Tetragonal Ti2InGe from first principles

This crystal was derived from Ti2InGa (P4/mmm) by replacing Ga by Ge.

Method
VASP relaxed the cell in r2SCAN, with PBE PAW potentials (Ti_sv, Ge_d, In_d), a 500 eV cutoff, Gaussian smearing of 0.1 eV. That geometry also served for the hybrid HSE06 (VASP) and RPA@r2SCAN (VASP). A copy was also relaxed with PBEsol (VASP).

Computing times, on virtual CPUs of a shared AMD EPYC server
Method | k-points | One run
r2SCAN (VASP) | 13×13×5 | not given
r2SCAN (GPAW) | 13×13×5 | 79 s on 6 CPUs
PBEsol (VASP) | 13×13×5 | not given
TPSS (VASP) | 13×13×5 | not given
HSE06 (VASP) | 10×10×4 | not given
HSE12s (VASP) | 10×10×4 | not given
RPA@r2SCAN (VASP) | n/a | not given
PBEsol+DMFT (w2dynamics) | 18×18×6 | not given
One run is the wall time to compute the 4-atom cell from scratch, at fixed geometry with those k-points, plus any analysis of its bands, orbitals and charges, which differs between methods. HSE06 (VASP) takes its exact exchange from every second k-point along each axis. The RPA's time for a cell covers about twenty starts of its program, on the primitive cell and several k-meshes, which count as one run. DMFT's k-points and times are for primitive cells, which can have fewer atoms, and one run covers its bands and all the iterations of its loop.

The RPA's numerical error is about 5 meV per atom in a crystal with a clear gap and 15 in one without, or at times three times that, so it doesn't resolve smaller differences. HSE06 tends to make a metal's bands too wide and its moments too large, so a GGA is often nearer to measurement. The density of states is a broadened average over interpolated bands, and can be 20% or more from the value at the Fermi level itself.

Properties
Property | Method and value
Formation energy (eV/atom) | r2SCAN gives −0.367, PBEsol gives −0.379, RPA@r2SCAN gives −0.320
Volume per atom (Å³) | r2SCAN gives 17.29, PBEsol gives 16.83
Bulk modulus (GPa) | r2SCAN gives 115, PBEsol gives 118
Density of states at E_F (states/eV per atom) | r2SCAN gives 0.46, HSE06 gives 0.31, PBEsol gives 0.52
Shear modulus (GPa) | r2SCAN gives 39, PBEsol gives 38
Debye temperature from elasticity (K) | r2SCAN gives 310, PBEsol gives 306
Highest phonon at Γ (cm⁻¹) | PBEsol gives 280

It has no band gap in r2SCAN, and the states at the Fermi level are mainly Ti d. It has none in HSE06 or HSE12s either. VdW-DF2 in the program VASP disagrees on the formation energy, giving −0.087 eV/atom. Dynamical mean-field theory (PBEsol+DMFT in w2dynamics; U = 3.7 eV and J = 0.57 eV on Ti d) describes the paramagnet at 600 K. Such results depend on U and J. The paramagnet is a Fermi liquid. It has a mass enhancement of 1.2 and no large unscreened d moment.

Stability
At 0 K, PBEsol finds no imaginary vibration at the zone centre, though vdW-DF2 in the program VASP finds almost no stiffness against one strain.

Structure
The crystal is tetragonal, P4/mmm (No. 123), with a = 2.937 Å, c = 8.021 Å. Its sites are Ti 2g (0, 0, 0.277); Ge 1d (1/2, 1/2, 1/2); In 1c (1/2, 1/2, 0).